Computed properties of Ba4HfGe3O12 (P4/mmm)

This crystal was modelled from CaGeO3 (Pnma) by replacing 25% of the Ge by Hf in an ordered pattern, then replacing Ca by Ba.

Method
We optimised the atoms and lattice with plane-wave PBEsol in our DFT code, keeping the symmetry. We then ran G0W0@HSE06 (VASP) on the result.

Computing times, on virtual CPUs of a shared AMD EPYC server
Method | k-points | One run
PBEsol (our DFT code) | 4×3×4 | 32 s on 1 CPU
r2SCAN (our DFT code) | 4×3×4 | 49 s on 1 CPU
HLE17 (VASP) | 4×3×4 | not given
HSE06 (our DFT code) | 2×2×2 | 52 s on 1 CPU
DD-RSH-CAM (VASP) | 2×2×2 | not given
G0W0@HSE06 (VASP) | 2×2×2 | not given
evGW0@r2SCAN (VASP) | 2×2×2 | not given
G0W0+BSE (VASP) | 4×3×4 | not given
One run is the wall time to compute the 20-atom cell from scratch, at fixed geometry with those k-points, plus any analysis of its bands, orbitals and charges, which differs between methods. One run of DD-RSH-CAM (VASP) leaves out the run for its permittivity. The time of a method with +BSE in its name includes its semilocal bands and screening, but not the run whose gap it borrows.

The G0W0@HSE06 gap is rough, as its basis and k-mesh aren't fully converged. A static permittivity above about 25 can be sensitive to the pseudopotentials for Ba and Hf. Programs then differ by 10 to 40%, and two that agree can share an error.

Structure
The crystal is tetragonal (P4/mmm). Its primitive cell in extended XYZ format, in Å:
20
Lattice="5.6052 -0.0001 0 0.0002 7.9411 0 0.0001 0 5.6052" pbc="T T T"
O 2.803 2.057 2.803
O 2.803 5.884 2.803
O 0 5.863 0
O 5.605 2.078 5.605
O 1.397 3.971 4.208
O 4.208 3.97 1.397
O 1.397 3.97 1.397
O 4.208 3.97 4.208
O 4.141 7.941 4.141
O 1.464 0 1.464
O 4.141 0 1.464
O 1.464 0 4.141
Ba 0 2.053 2.803
Ba 0 5.888 2.803
Ba 2.803 5.888 0
Ba 2.803 2.053 0
Hf 0 0 0
Ge 2.803 0 2.803
Ge 2.803 3.97 2.803
Ge 0 3.971 0

Properties
Property | PBEsol | G0W0@HSE06
Band gap (eV) | 1.60 | 3.94
Formation energy (eV/atom) | −2.557 | n/a
Volume per atom (Å³) | 12.47 | n/a
Mean static permittivity | 33.4 | n/a

In PBEsol the gap is direct; the valence edge is mainly O p; the conduction edge is mainly Ge s and O p. In VASP, PBEsol gives a mean static permittivity of 30.7. The self-consistent evGW0@r2SCAN in the program VASP gives a band gap of 3.75 eV. r2SCAN in our DFT code disagrees on the mean static permittivity, giving 54.0. Excitons were added by the Bethe-Salpeter equation (G0W0+BSE, in VASP), on r2SCAN bands moved rigidly to the gap of G0W0@HSE06. The equation's k-mesh and limited bands can put its refractive index 5% off, or 10% near the absorption edge. Too narrow a borrowed gap puts the excitons too low by as much, and an index too high. In G0W0+BSE, the mean refractive index at 589 nm is 2.11.

Stability
At 0 K, PBEsol finds no imaginary vibration at the zone centre, though the machine-learned potential MACE-MPA-0 finds it unstable, with imaginary vibration at the zone centre (down to 43i cm⁻¹).